Relaxed structures from a DFT study of Br on C's site in C (Fd-3m)

They can include metastable forms and reference structures, such as a clean host or a free molecule. Learned potentials proposed many of the starting structures, and made any amorphous part.

A periodic cell (BrC127, charge +2, atomic moments summing to 0.7 μB), relaxed in r2SCAN:
128
Lattice="7.1195 -7.1195 0 7.1195 0 7.1195 0 -7.1195 7.1195" pbc="T T T"
C 4.861 -3.967 1.343
C 3.138 -2.248 1.343
C 1.526 -0.605 1.497
C 6.494 -5.525 1.552
C 3.989 -4.887 2.231
C 2.223 -3.125 2.231
C 7.577 -8.491 2.267
C 5.744 -6.638 2.271
C 6.682 -7.548 3.126
C 8.454 -5.775 3.133
C 3.111 -4.004 3.117
C 1.341 -2.249 3.145
C 4.891 -2.221 3.117
C 3.138 -0.448 3.144
C 4.862 -5.771 3.15
C 6.67 -3.962 3.155
C 7.559 -10.237 4.013
C 9.343 -8.455 4.021
C 5.782 -8.447 4.005
C 3.992 -6.67 4.016
C 7.565 -6.666 4.016
C 2.22 -4.89 4
C 5.777 -4.885 4.023
C 3.997 -3.114 4.01
C 6.674 -9.336 4.896
C 4.895 -7.557 4.896
C 8.453 -7.56 4.904
C 3.12 -5.777 4.888
C 6.673 -5.779 4.904
C 10.235 -5.782 4.898
C 1.335 -3.99 4.886
C 4.891 -4.003 4.9
C 8.453 -4.003 4.898
C 6.67 -2.258 4.86
C 3.111 -2.222 4.9
C 4.863 -0.448 4.865
C 7.549 -11.985 5.761
C 5.779 -10.222 5.783
C 9.339 -10.224 5.786
C 4.007 -8.45 5.783
C 11.109 -8.455 5.783
C 7.56 -8.448 5.788
C 2.241 -6.678 5.761
C 5.782 -6.67 5.789
C 9.342 -6.669 5.788
C 4.005 -4.891 5.787
C 7.563 -4.893 5.789
C 5.777 -3.127 5.781
C 6.506 -0.649 6.431
C 1.442 -5.663 6.557
C 6.668 -11.101 6.682
C 4.894 -9.336 6.677
C 8.452 -9.335 6.677
C 3.125 -7.563 6.68
C 6.674 -7.558 6.677
C 10.229 -7.56 6.677
C 4.895 -5.781 6.677
C 8.454 -5.782 6.677
C 12.01 -5.781 6.678
C 3.119 -3.992 6.673
C 6.673 -4.008 6.675
C 10.235 -4.003 6.678
C 4.863 -2.254 6.668
C 8.455 -2.238 6.671
C 12.864 -8.495 7.535
Br 7.492 -13.849 7.622
C 5.74 -11.953 7.583
C 9.36 -11.985 7.573
C 3.999 -10.227 7.566
C 7.559 -10.218 7.568
C 11.112 -10.24 7.565
C 2.27 -8.495 7.573
C 5.783 -8.447 7.565
C 9.341 -8.448 7.566
C 4.01 -6.672 7.567
C 7.562 -6.67 7.566
C 11.119 -6.666 7.562
C 5.782 -4.893 7.566
C 9.341 -4.893 7.565
C 7.565 -3.121 7.561
C 12.014 -7.547 8.443
C 6.681 -2.231 8.444
C 8.449 -11.099 8.463
C 6.671 -9.332 8.458
C 10.236 -9.335 8.453
C 4.898 -7.562 8.457
C 8.454 -7.558 8.454
C 3.125 -5.785 8.457
C 6.674 -5.782 8.454
C 10.229 -5.78 8.455
C 4.895 -4.001 8.453
C 8.454 -4.008 8.455
C 11.126 -12.007 9.346
C 9.348 -10.22 9.347
C 12.902 -10.229 9.343
C 7.563 -8.447 9.342
C 11.128 -8.447 9.343
C 5.783 -6.67 9.343
C 9.341 -6.67 9.343
C 7.56 -4.893 9.344
C 9.388 -13.797 9.389
C 7.554 -11.94 9.406
C 5.776 -10.214 9.353
C 4.013 -8.455 9.351
C 10.235 -11.118 10.234
C 8.454 -9.337 10.232
C 12.016 -9.338 10.234
C 6.671 -7.562 10.228
C 10.236 -7.557 10.231
C 4.894 -5.781 10.232
C 8.452 -5.781 10.231
C 6.674 -4 10.232
C 11.119 -13.789 11.123
C 9.347 -12.006 11.132
C 12.898 -12.007 11.118
C 7.563 -10.229 11.126
C 11.121 -10.229 11.125
C 5.777 -8.457 11.11
C 9.348 -8.452 11.115
C 7.56 -6.673 11.113
C 12.015 -11.118 12.014
C 10.235 -9.338 12.014
C 8.45 -7.567 11.994
C 6.669 -5.786 11.997
C 7.556 -8.51 12.836
C 12.862 -13.805 12.851
C 11.122 -12.008 12.903
C 9.347 -10.238 12.901

A periodic cell (BrC279, charge +3), relaxed in r2SCAN:
280
Lattice="0 -7.1195 10.6792 -7.1195 -10.6792 0 10.6792 0 -7.1195" pbc="T T T"
Br 4.005 -10.235 -6.674
C 9.298 -1.382 -6.677
C 4.893 -7.542 -5.786
C 6.677 -5.778 -5.786
C 8.453 -4.01 -5.785
C 8.434 -0.443 -5.787
C 2.942 -9.17 -5.611
C 5.789 -6.665 -4.89
C 7.565 -4.894 -4.892
C 5.783 -3.115 -4.893
C 9.341 -3.122 -4.89
C 7.558 -1.339 -4.891
C 2.179 -10.232 -4.848
C 4.003 -8.406 -4.848
C 3.117 -11.122 -3.984
C 1.301 -9.331 -3.97
C 4.893 -9.345 -3.984
C 6.675 -7.562 -4.004
C 3.102 -7.529 -3.97
C 4.894 -5.776 -4.001
C 6.675 -4.003 -4.005
C 4.894 -2.224 -4.005
C 8.454 -2.226 -4.004
C 6.67 -0.444 -4.002
C 2.221 -12.018 -3.107
C 0.431 -10.236 -3.099
C 4.004 -10.233 -3.1
C 2.217 -8.445 -3.095
C 5.788 -8.449 -3.108
C 0.445 -6.671 -3.112
C 4.006 -6.658 -3.1
C 7.565 -6.673 -3.115
C 2.227 -4.89 -3.112
C 5.787 -4.891 -3.114
C 4.007 -3.115 -3.115
C 7.565 -3.115 -3.114
C 5.786 -1.338 -3.114
C 3.116 -12.906 -2.22
C -2.218 -11.123 -2.227
C 1.333 -11.123 -2.218
C 4.898 -11.125 -2.217
C -0.449 -9.341 -2.217
C 3.111 -9.34 -2.214
C 1.33 -7.558 -2.213
C 4.892 -7.561 -2.22
C -0.444 -5.783 -2.224
C 3.114 -5.776 -2.216
C 6.674 -5.783 -2.226
C 1.335 -4.008 -2.225
C 4.896 -4.003 -2.224
C 8.455 -4.005 -2.227
C 3.117 -2.225 -2.225
C 6.677 -2.225 -2.225
C 2.223 -13.795 -1.335
C 0.446 -12.016 -1.332
C 4.004 -12.012 -1.334
C -1.332 -10.235 -1.332
C 2.224 -10.234 -1.329
C 5.785 -10.232 -1.332
C 0.444 -8.453 -1.328
C 4.004 -8.452 -1.33
C 7.562 -8.453 -1.339
C -3.095 -8.446 -1.342
C -1.329 -6.671 -1.334
C 2.225 -6.671 -1.329
C 5.782 -6.672 -1.337
C 0.448 -4.898 -1.335
C 4.008 -4.893 -1.332
C 7.565 -4.893 -1.338
C 2.231 -3.122 -1.338
C 5.789 -3.116 -1.336
C 4.014 -1.339 -1.339
C 3.116 -14.682 -0.451
C 4.898 -12.897 -0.452
C 6.666 -7.566 -0.453
C -3.97 -7.53 -0.457
C 8.452 -5.786 -0.453
C 1.336 -12.904 -0.444
C -3.982 -11.122 -0.443
C -0.441 -11.124 -0.443
C 3.114 -11.123 -0.442
C -2.214 -9.34 -0.445
C 1.335 -9.342 -0.441
C 4.892 -9.344 -0.444
C -0.442 -7.562 -0.442
C 3.114 -7.563 -0.441
C -2.217 -5.778 -0.447
C 1.336 -5.785 -0.442
C 4.895 -5.785 -0.444
C -0.445 -4.013 -0.447
C 3.12 -4.009 -0.441
C 6.677 -4.006 -0.445
C 1.335 -2.245 -0.443
C 4.903 -2.228 -0.444
C 0.447 -13.794 0.444
C 4.004 -13.779 0.429
C -1.327 -12.016 0.445
C 2.224 -12.012 0.445
C 5.785 -12.009 0.442
C -3.098 -10.234 0.447
C 0.447 -10.233 0.447
C 4.003 -10.233 0.445
C -1.329 -8.452 0.448
C 2.225 -8.454 0.447
C 5.779 -8.455 0.442
C -4.847 -8.407 0.443
C -3.099 -6.659 0.447
C 0.447 -6.675 0.448
C 4.005 -6.675 0.446
C 7.551 -6.674 0.428
C -1.332 -4.896 0.446
C 2.228 -4.9 0.447
C 5.788 -4.898 0.444
C 9.341 -4.891 0.436
C 0.448 -3.13 0.446
C 4.023 -3.13 0.444
C 2.274 -1.382 0.448
C 1.335 -14.684 1.333
C -3.968 -12.939 1.348
C -0.441 -12.905 1.336
C 3.116 -12.898 1.332
C -2.212 -11.127 1.339
C 1.336 -11.122 1.335
C 4.893 -11.122 1.332
C -3.983 -9.345 1.333
C -0.44 -9.343 1.336
C 3.114 -9.343 1.335
C 6.664 -9.35 1.328
C -2.218 -7.561 1.335
C 1.336 -7.565 1.336
C 4.892 -7.566 1.334
C 8.421 -7.578 1.299
C -0.443 -5.787 1.336
C 3.117 -5.788 1.337
C 6.671 -5.788 1.331
C 10.237 -5.787 1.313
C 1.34 -4.015 1.339
C 4.904 -4.014 1.337
C -0.442 -2.245 1.333
C -5.609 -11.298 1.509
C 4.008 -15.528 2.178
C -1.33 -13.797 2.224
C 2.221 -13.786 2.22
C -3.094 -12.022 2.233
C 0.447 -12.012 2.223
C 4.003 -12.009 2.223
C -1.328 -10.233 2.227
C 2.225 -10.232 2.224
C 5.779 -10.236 2.223
C 0.448 -8.454 2.226
C 4.003 -8.455 2.224
C 7.545 -8.463 2.216
C -3.106 -8.449 2.229
C -1.332 -6.674 2.227
C 2.226 -6.677 2.225
C 5.781 -6.676 2.223
C 9.299 -6.678 2.177
C 0.447 -4.901 2.227
C 4.009 -4.901 2.225
C 7.559 -4.892 2.22
C 2.235 -3.135 2.233
C -6.671 -12.061 2.272
C -4.847 -10.235 2.272
C 1.316 -16.466 3.115
C -0.447 -14.683 3.115
C 3.117 -14.663 3.116
C -5.771 -12.939 3.149
C -2.214 -12.91 3.12
C 1.334 -12.898 3.115
C 4.896 -12.895 3.111
C -3.969 -11.136 3.148
C -0.441 -11.124 3.115
C 3.114 -11.12 3.114
C 6.667 -11.129 3.111
C 8.421 -9.378 3.102
C -2.217 -9.344 3.117
C 1.336 -9.344 3.114
C 4.892 -9.345 3.113
C -0.442 -7.565 3.115
C 3.115 -7.565 3.114
C 6.665 -7.569 3.111
C -2.224 -5.785 3.114
C 1.338 -5.788 3.116
C 4.895 -5.788 3.115
C -0.443 -4.011 3.117
C 3.122 -4.016 3.12
C -1.337 -15.574 4.003
C 2.179 -15.527 4.006
C -3.11 -13.797 4.006
C 0.432 -13.779 4.003
C 4.004 -13.778 4.005
C -4.885 -12.021 4.023
C -1.332 -12.012 4.006
C 2.224 -12.008 4.003
C 5.782 -12.012 4.005
C -3.099 -10.232 4.018
C 0.447 -10.233 4.003
C 4.004 -10.233 4.004
C 7.55 -10.249 4.006
C -1.331 -8.453 4.004
C 2.226 -8.455 4.003
C 5.78 -8.457 4.004
C 0.447 -6.676 4.003
C 4.005 -6.677 4.004
C 7.55 -6.675 4.003
C -1.335 -4.897 4.005
C 2.228 -4.901 4.006
C 0.444 -3.131 4.019
C -0.452 -16.461 4.896
C -2.223 -14.684 4.894
C 1.302 -14.649 4.907
C -3.997 -12.908 4.902
C -0.45 -12.897 4.896
C 3.112 -12.892 4.898
C -2.218 -11.126 4.9
C 1.335 -11.121 4.894
C 4.894 -11.12 4.895
C -4.003 -9.345 4.898
C -0.444 -9.345 4.892
C 3.115 -9.344 4.892
C 6.668 -9.347 4.894
C -2.225 -7.565 4.891
C 1.337 -7.565 4.891
C 4.893 -7.566 4.893
C -0.444 -5.786 4.891
C 3.118 -5.787 4.893
C 1.339 -4.013 4.9
C -3.111 -15.575 5.78
C 0.428 -15.565 5.792
C -4.892 -13.795 5.784
C -1.337 -13.791 5.785
C 2.218 -13.774 5.793
C -3.111 -12.014 5.788
C 0.444 -12.012 5.782
C 4.006 -12.008 5.786
C -1.332 -10.236 5.782
C 2.227 -10.233 5.782
C 0.447 -8.456 5.778
C 4.006 -8.457 5.782
C -1.336 -6.675 5.778
C 2.228 -6.677 5.779
C 5.784 -6.676 5.782
C 0.446 -4.898 5.782
C -2.217 -16.461 6.667
C -3.997 -14.68 6.666
C -0.452 -14.677 6.679
C -2.224 -12.904 6.674
C 1.331 -12.893 6.68
C -4.004 -11.123 6.673
C -0.446 -11.129 6.669
C 3.115 -11.12 6.676
C -2.23 -9.35 6.664
C 1.335 -9.347 6.668
C -0.448 -7.568 6.662
C 3.119 -7.564 6.668
C 1.339 -5.784 6.665
C -3.098 -17.356 7.549
C -4.885 -15.567 7.546
C 0.448 -10.248 7.55
C -1.342 -8.462 7.544
C 0.446 -6.676 7.548
C -1.333 -15.572 7.565
C -3.112 -13.792 7.562
C -1.334 -12.018 7.562
C -3.117 -10.236 7.561
C 2.231 -8.459 7.556
C -3.969 -16.452 8.42
C -5.772 -14.65 8.419
C -4 -12.896 8.448
C -2.229 -11.131 8.447
C -0.457 -9.378 8.42
C 1.335 -7.563 8.433
C -2.216 -14.677 8.451
C -4.847 -17.352 9.297
C -4.887 -13.776 9.336
C -3.114 -12.014 9.342
C -1.342 -10.253 9.336
C 0.445 -8.502 9.297
C -5.61 -16.291 10.06
C -0.617 -7.738 10.06

A periodic cell (BrC279, charge +1), relaxed in r2SCAN:
280
Lattice="0 -7.1195 10.6792 -7.1195 -10.6792 0 10.6792 0 -7.1195" pbc="T T T"
C 9.297 -1.382 -6.732
Br 3.839 -10.397 -6.511
C 4.887 -7.541 -5.775
C 6.674 -5.779 -5.783
C 8.455 -4.003 -5.789
C 8.453 -0.426 -5.804
C 2.935 -9.059 -5.604
C 5.786 -6.663 -4.89
C 7.567 -4.89 -4.896
C 5.786 -3.11 -4.897
C 9.352 -3.109 -4.903
C 7.57 -1.327 -4.903
C 2.177 -10.176 -4.847
C 3.989 -8.372 -4.839
C 3.132 -11.105 -4.003
C 1.294 -9.32 -3.964
C 4.896 -9.339 -3.99
C 6.674 -7.561 -4.004
C 3.108 -7.509 -3.953
C 4.893 -5.771 -3.999
C 6.678 -3.998 -4.008
C 4.896 -2.223 -4.006
C 8.463 -2.214 -4.015
C 6.675 -0.44 -4.006
C 2.232 -12.006 -3.121
C 0.428 -10.226 -3.098
C 4.01 -10.227 -3.105
C 2.215 -8.434 -3.09
C 5.784 -8.449 -3.111
C 0.439 -6.67 -3.109
C 7.564 -6.671 -3.117
C 4 -6.643 -3.088
C 2.224 -4.887 -3.108
C 5.787 -4.886 -3.116
C 4.007 -3.112 -3.115
C 7.571 -3.108 -3.122
C 5.788 -1.334 -3.118
C 3.119 -12.903 -2.226
C -2.22 -11.125 -2.226
C 1.335 -11.118 -2.225
C 4.899 -11.125 -2.218
C -0.455 -9.341 -2.213
C 3.111 -9.336 -2.217
C 1.328 -7.554 -2.21
C 4.889 -7.556 -2.222
C -0.449 -5.786 -2.222
C 3.114 -5.767 -2.208
C 6.673 -5.781 -2.229
C 1.334 -4.008 -2.226
C 4.897 -4 -2.224
C 8.457 -4 -2.231
C 3.117 -2.225 -2.225
C 6.68 -2.221 -2.229
C 2.225 -13.791 -1.339
C 0.449 -12.012 -1.336
C 4.005 -12.013 -1.334
C -1.336 -10.234 -1.329
C 2.224 -10.231 -1.332
C 5.783 -10.234 -1.332
C -3.115 -8.457 -1.329
C 0.44 -8.451 -1.326
C 7.558 -8.455 -1.342
C 4.001 -8.45 -1.332
C -1.338 -6.676 -1.331
C 2.222 -6.667 -1.325
C 5.778 -6.672 -1.342
C 0.444 -4.898 -1.334
C 4.007 -4.887 -1.328
C 7.565 -4.891 -1.343
C 2.229 -3.119 -1.336
C 5.793 -3.113 -1.338
C 4.015 -1.34 -1.337
C 3.113 -14.683 -0.451
C 6.658 -7.565 -0.461
C 8.448 -5.785 -0.458
C -0.447 -4.012 -0.451
C 1.336 -12.903 -0.447
C 4.893 -12.905 -0.445
C -3.983 -11.133 -0.439
C -0.442 -11.124 -0.444
C 3.113 -11.122 -0.445
C -2.222 -9.345 -0.44
C 1.333 -9.342 -0.442
C 4.889 -9.344 -0.447
C -3.998 -7.555 -0.44
C -0.447 -7.563 -0.44
C 3.112 -7.561 -0.441
C -2.226 -5.784 -0.444
C 1.334 -5.783 -0.439
C 4.894 -5.784 -0.444
C 3.121 -4.007 -0.44
C 6.678 -4.005 -0.448
C 1.339 -2.24 -0.447
C 4.907 -2.23 -0.444
C 0.447 -13.794 0.442
C 4 -13.79 0.44
C -1.327 -12.017 0.446
C 2.223 -12.012 0.443
C 5.78 -12.016 0.446
C 0.446 -10.233 0.446
C 4.001 -10.234 0.444
C -1.334 -8.453 0.45
C 2.224 -8.453 0.447
C 5.775 -8.457 0.438
C -3.112 -6.669 0.449
C 0.444 -6.674 0.448
C 4.004 -6.675 0.446
C 7.538 -6.678 0.414
C -1.335 -4.896 0.444
C 2.229 -4.898 0.448
C 5.792 -4.901 0.443
C 9.339 -4.893 0.434
C 0.452 -3.125 0.44
C 4.036 -3.14 0.449
C -3.103 -10.238 0.451
C -4.886 -8.443 0.458
C 2.306 -1.39 0.459
C 1.334 -14.684 1.332
C -3.951 -12.954 1.341
C -0.44 -12.906 1.335
C 3.11 -12.9 1.333
C -2.213 -11.13 1.341
C 1.335 -11.122 1.334
C 4.888 -11.125 1.334
C 6.659 -9.35 1.325
C -3.985 -9.349 1.345
C -0.443 -9.343 1.337
C 3.113 -9.344 1.335
C -2.222 -7.562 1.338
C 1.334 -7.564 1.337
C 4.891 -7.566 1.332
C 8.404 -7.571 1.282
C -0.444 -5.784 1.336
C 3.117 -5.788 1.337
C 6.671 -5.79 1.328
C 10.225 -5.791 1.312
C 1.342 -4.012 1.338
C 4.911 -4.021 1.336
C -0.427 -2.226 1.316
C -5.505 -11.301 1.512
C 9.29 -6.69 2.143
C 3.991 -15.564 2.214
C -1.328 -13.8 2.225
C 2.219 -13.786 2.221
C -3.087 -12.028 2.239
C 0.445 -12.011 2.223
C 4 -12.012 2.224
C -1.329 -10.234 2.228
C 2.224 -10.233 2.224
C 5.775 -10.238 2.221
C -3.108 -8.45 2.23
C 0.446 -8.454 2.225
C 4.002 -8.455 2.224
C 7.54 -8.464 2.205
C -1.333 -6.673 2.226
C 2.226 -6.676 2.226
C 5.781 -6.678 2.221
C 0.448 -4.897 2.225
C 4.011 -4.904 2.227
C 7.561 -4.894 2.22
C 2.244 -3.139 2.235
C -6.619 -12.061 2.271
C -4.816 -10.247 2.28
C 1.32 -16.462 3.111
C -0.449 -14.682 3.116
C 3.104 -14.662 3.12
C -2.212 -12.912 3.122
C 1.328 -12.895 3.115
C 4.888 -12.9 3.116
C -0.443 -11.123 3.116
C 3.112 -11.121 3.114
C 6.662 -11.133 3.112
C 8.414 -9.384 3.091
C -2.217 -9.344 3.12
C 1.335 -9.343 3.114
C 4.891 -9.345 3.113
C -0.444 -7.564 3.114
C 3.114 -7.566 3.114
C 6.667 -7.567 3.107
C -2.224 -5.782 3.113
C 1.336 -5.787 3.116
C 4.896 -5.79 3.115
C -0.44 -4.005 3.113
C 3.124 -4.019 3.121
C -5.762 -12.944 3.154
C -3.955 -11.13 3.164
C -1.338 -15.574 4.005
C 2.169 -15.493 4.019
C -3.111 -13.8 4.01
C 0.418 -13.768 4.006
C 3.998 -13.78 4.009
C -4.878 -12.024 4.028
C -1.335 -12.01 4.009
C 2.221 -12.007 4.005
C 5.778 -12.015 4.005
C 7.547 -10.25 3.997
C -3.091 -10.235 4.03
C 0.446 -10.233 4.003
C 4.003 -10.232 4.004
C -1.332 -8.453 4.003
C 2.225 -8.455 4.003
C 5.782 -8.455 4.001
C 0.445 -6.676 4.003
C 4.005 -6.678 4.005
C 7.554 -6.669 3.998
C -1.334 -4.893 4
C 2.228 -4.903 4.009
C 0.452 -3.132 4.021
C -0.453 -16.458 4.896
C -2.227 -14.687 4.898
C 1.284 -14.632 4.901
C -3.998 -12.912 4.908
C -0.459 -12.894 4.895
C 3.107 -12.89 4.901
C -2.216 -11.125 4.907
C 1.333 -11.121 4.893
C 4.893 -11.12 4.894
C -4.004 -9.344 4.898
C -0.445 -9.346 4.891
C 3.115 -9.343 4.892
C 6.674 -9.342 4.889
C -2.228 -7.565 4.889
C 1.335 -7.566 4.892
C 4.894 -7.565 4.893
C -0.446 -5.785 4.891
C 3.115 -5.79 4.896
C 1.337 -4.017 4.904
C -3.116 -15.578 5.787
C 0.421 -15.556 5.795
C -4.894 -13.801 5.791
C -1.344 -13.792 5.788
C 2.21 -13.764 5.799
C -3.113 -12.018 5.793
C 0.44 -12.014 5.781
C 4.003 -12.005 5.788
C -1.332 -10.239 5.783
C 2.226 -10.233 5.781
C 0.444 -8.458 5.778
C 4.006 -8.455 5.782
C -1.339 -6.676 5.776
C 2.225 -6.679 5.783
C 5.783 -6.674 5.784
C 0.445 -4.9 5.786
C -2.225 -16.464 6.675
C -4.007 -14.689 6.678
C -0.459 -14.676 6.683
C -2.231 -12.909 6.679
C 1.326 -12.89 6.683
C -4.008 -11.128 6.676
C -0.447 -11.137 6.664
C 3.113 -11.118 6.677
C -2.233 -9.352 6.66
C 1.334 -9.35 6.665
C -0.452 -7.571 6.661
C 3.116 -7.568 6.67
C 1.333 -5.79 6.671
C 0.443 -10.26 7.538
C -1.35 -8.469 7.535
C -3.11 -17.358 7.56
C -4.898 -15.579 7.563
C -1.342 -15.573 7.571
C -3.12 -13.799 7.569
C -1.339 -12.023 7.562
C -3.121 -10.239 7.559
C 2.228 -8.46 7.556
C 0.441 -6.681 7.551
C -3.996 -16.469 8.446
C -5.79 -14.676 8.445
C -2.234 -11.138 8.447
C -0.451 -9.395 8.402
C 1.329 -7.574 8.433
C -2.229 -14.685 8.46
C -4.011 -12.908 8.456
C -4.884 -17.367 9.334
C -4.901 -13.793 9.347
C -3.122 -12.021 9.343
C -1.345 -10.259 9.326
C 0.431 -8.511 9.264
C -0.623 -7.745 9.95
C -5.709 -16.387 10.158
